Relaxed structures: AgGaSe2

Biaxial strain was applied to AgGaSe2 in the (001) plane. Positive strain is tensile. The atoms and the rest of the lattice relaxed, so that the only stress is the imposed one.

AgGaSe2 (I-42d), +1.5% biaxial strain in the (001) plane, relaxed in PBEsol (GPAW):
{"group": "I-42d", "cell": {"a": 6.013, "c": 10.899}, "sites": [["Ag", "4a", 0, 0, 0], ["Ga", "4b", 0, 0, 0.5], ["Se", "8d", 0.2256, 0.75, 0.625]]}

AgGaSe2 (I-42d), +3% biaxial strain in the (001) plane, relaxed in PBEsol (GPAW):
{"group": "I-42d", "cell": {"a": 6.102, "c": 10.641}, "sites": [["Ag", "4a", 0, 0, 0], ["Ga", "4b", 0, 0, 0.5], ["Se", "8d", 0.2246, 0.75, 0.625]]}

AgGaSe2 (I-42d), +4.5% biaxial strain in the (001) plane, relaxed in PBEsol (GPAW):
{"group": "I-42d", "cell": {"a": 6.191, "c": 10.375}, "sites": [["Ag", "4a", 0, 0, 0], ["Ga", "4b", 0, 0, 0.5], ["Se", "8d", 0.2235, 0.75, 0.625]]}

AgGaSe2 (I-42d), +4.5% biaxial strain in the (001) plane, other dimensions held, relaxed in PBEsol (GPAW):
{"group": "I-42d", "cell": {"a": 6.191, "c": 11.149}, "sites": [["Ag", "4a", 0, 0, 0], ["Ga", "4b", 0, 0, 0.5], ["Se", "8d", 0.2221, 0.75, 0.625]]}
